Relaxed structures: Mg2CdZn2O5

One point defect at a time was put into Mg2CdZn2O5: Mg vacancy (site 2 of 2); Zn vacancy (site 1 of 2). The perfect cell has 30 atoms. Its lattice was held, and the atoms relaxed.

Mg2CdZn2O5 (Cm), relaxed in r2SCAN (VASP):
{"group": "Cm", "cell": {"a": 10.924, "b": 3.288, "c": 8.108, "beta": 119.94}, "sites": [["Cd", "2a", 0.498, 0.5, 0.9957], ["Mg", "2a", 0.3081, 0.5, 0.2058], ["Mg", "2a", 0.3958, 0, 0.5851], ["O", "2a", 0.1218, 0.5, 0.1838], ["O", "2a", 0.2057, 0, 0.5589], ["O", "2a", 0.28, 0.5, 0.9464], ["O", "2a", 0.4039, 0, 0.3463], ["O", "2a", 0.4901, 0.5, 0.7203], ["Zn", "2a", 0.1048, 0.5, 0.4145], ["Zn", "2a", 0.1919, 0, 0.7932]]}

A neutral Mg vacancy (site 2 of 2) in Mg2CdZn2O5 (Cm), 30-atom cell, spin-polarized, relaxed in r2SCAN (VASP):
29
Lattice="5.4618 -4.9315 -0.0289 5.4618 4.9315 -0.0289 -4.0094 0 7.0472" pbc="T T T"
Cd 10.879 -0.015 -0.049
Cd 5.417 1.659 -0.02
O 2.155 -0.012 0.392
O 7.617 1.656 0.363
O 7.628 -1.644 0.577
Zn 8.018 0.043 1.419
Zn 2.556 1.601 1.448
Zn 2.548 -1.644 1.46
O 4.464 -1.644 1.898
O 4.467 1.628 1.934
O -0.995 0.016 1.963
Mg 4.947 -3.258 2.889
Mg 4.947 -0.029 2.889
Mg 4.931 3.288 2.881
O 1.435 -1.644 3.104
O 6.921 0.01 3.069
O 1.459 1.633 3.098
Zn 2.009 3.288 4.049
Zn 1.95 -3.273 4.125
Zn 1.95 -0.015 4.125
O 3.809 -3.498 4.446
O 3.809 0.21 4.446
O 3.897 3.288 4.572
Mg -1.093 -0.016 5.628
Mg 4.369 1.66 5.599
O 0.847 -3.272 5.738
O 0.847 -0.016 5.738
O 1.002 3.288 5.683
Cd 1.565 -1.644 7.006

A neutral Mg vacancy (site 2 of 2) in Mg2CdZn2O5 (Cm), 30-atom cell, spin-polarized, relaxed in PBEsol (VASP):
29
Lattice="5.4585 -4.9403 -0.0338 5.4585 4.9403 -0.0338 -4.0134 0 7.0428" pbc="T T T"
O 2.147 -0.007 0.405
O 7.606 1.654 0.371
O 7.604 -1.647 0.582
Zn 8.008 0.035 1.418
Zn 2.536 -1.647 1.457
Zn 2.55 1.611 1.452
O 4.453 -1.647 1.873
O -0.995 0.016 1.94
O 4.463 1.631 1.906
Mg 4.936 -3.264 2.874
Mg 4.936 -0.03 2.874
Mg 4.924 3.294 2.864
O 1.437 -1.647 3.104
O 6.918 0.006 3.07
O 1.46 1.641 3.103
Zn 1.958 -3.277 4.12
Zn 1.958 -0.017 4.12
Zn 2.006 3.294 4.06
O 3.805 -3.503 4.433
O 3.805 0.209 4.433
O 3.897 3.294 4.562
Mg -1.103 -0.009 5.624
Mg 4.355 1.655 5.59
O 0.85 -3.276 5.733
O 0.85 -0.018 5.733
O 0.996 3.294 5.686
Cd 1.554 -1.647 6.995
Cd 6.863 -0.019 6.971
Cd 1.404 1.666 7.005

A neutral Zn vacancy (site 1 of 2) in Mg2CdZn2O5 (Cm), 30-atom cell, spin-polarized, relaxed in r2SCAN (VASP):
29
Lattice="5.4618 -4.9315 -0.0289 5.4618 4.9315 -0.0289 -4.0094 0 7.0472" pbc="T T T"
Cd 5.488 -1.66 0.027
Cd 0.026 0.016 0.056
O 7.605 -1.381 0.225
O 2.143 -0.263 0.254
O 7.629 1.644 0.34
Zn 7.994 0.031 1.436
Zn 2.532 -1.675 1.465
O 4.444 -1.665 1.95
O 4.68 1.644 1.936
O -1.018 0.022 1.978
Mg 4.893 -3.288 2.917
Mg 4.941 -0.008 2.864
Mg 4.941 3.296 2.864
O 1.465 -1.646 3.122
O 6.926 0.002 3.093
O 1.355 1.644 3.323
Zn 1.943 -3.288 4.142
Zn 1.991 -0.006 4.091
Zn 1.991 3.294 4.091
O 3.902 0.014 4.533
O 3.902 3.274 4.533
O 3.864 -3.288 4.604
Mg 4.38 -1.62 5.524
Mg 4.362 1.644 5.547
Mg -1.082 -0.024 5.553
O 0.868 -0.029 5.707
O 0.868 3.317 5.707
O 0.841 -3.288 5.766
Cd 1.397 1.644 7.005

A neutral Zn vacancy (site 1 of 2) in Mg2CdZn2O5 (Cm), 30-atom cell, spin-polarized, relaxed in PBEsol (VASP):
29
Lattice="5.4585 -4.9403 -0.0338 5.4585 4.9403 -0.0338 -4.0134 0 7.0428" pbc="T T T"
Cd 5.49 -1.666 0.019
Cd 0.032 0.019 0.053
O 7.588 -1.383 0.228
O 2.129 -0.264 0.261
O 7.614 1.647 0.344
Zn 7.984 0.03 1.427
Zn 2.526 -1.677 1.461
O 4.436 -1.669 1.927
O 4.689 1.647 1.911
O -1.022 0.022 1.961
Mg 4.935 -0.009 2.845
Mg 4.935 3.302 2.845
Mg 4.898 -3.294 2.901
O 1.469 -1.648 3.127
O 6.928 0.001 3.093
O 1.356 1.647 3.32
Zn 1.943 -3.294 4.138
Zn 1.983 0.008 4.085
Zn 1.983 3.285 4.085
O 3.893 0.014 4.52
O 3.893 3.279 4.52
O 3.857 -3.294 4.593
Mg 4.364 -1.624 5.521
Mg 4.347 1.647 5.543
Mg -1.094 -0.023 5.555
O 0.867 -0.034 5.711
O 0.867 3.328 5.711
O 0.839 -3.294 5.763
Cd 1.398 1.647 6.986
